Hexagonal TaMnFe4 from first principles

The starting structure is that of Fe2W (P6_3/mmc), with W replaced by equal parts of Ta and Mn in one ordered arrangement.

VASP relaxed the cell in PBEsol, with PBE PAW potentials (Mn_pv, Fe, Ta_pv), a 500 eV cutoff, Gaussian smearing of 0.1 eV. A copy was also relaxed with the machine-learned potential MACE-MPA-0 and r2SCAN (VASP).

Computing times, on virtual CPUs of a shared server
Method | k-points | One run
PBEsol (VASP) | 7×7×4 | 2.6 min on 6 CPUs
r2SCAN (VASP) | 7×7×4 | 2.9 min on 16 CPUs
MACE-MPA-0 | n/a | under 1 s on 1 CPU
One run is the wall time to compute the 12-atom cell from scratch, at fixed geometry with those k-points, plus any analysis of its bands, orbitals and charges, which differs between methods.

The density of states is a broadened average over interpolated bands, and can be 20% or more from the value at the Fermi level itself. The formation energy's elemental references include antiferromagnetic fcc Mn. The spins were started parallel, and another order may lie lower.

Property | Method and value
Formation energy (eV/atom) | PBEsol gives −0.120, MACE-MPA-0 gives −0.107
Bulk modulus (GPa) | MACE-MPA-0 gives 140
Density of states within 0.4 eV of E_F (states/eV per atom) | PBEsol gives 1.23, r2SCAN gives 0.46

At 0 K, MACE-MPA-0 finds no imaginary vibration in a supercell of 48 atoms.

data_TaMnFe4
_symmetry_space_group_name_H-M 'P63mc'
_symmetry_Int_Tables_number 186
_cell_length_a 4.657
_cell_length_b 4.657
_cell_length_c 7.568
_cell_angle_alpha 90
_cell_angle_beta 90
_cell_angle_gamma 120
loop_
_atom_site_label
_atom_site_fract_x
_atom_site_fract_y
_atom_site_fract_z
Mn1 0.6667 0.3333 0.4426
Fe1 0 0 0.4946
Fe2 0.1699 0.3398 0.2492
Ta1 0.6667 0.3333 0.0653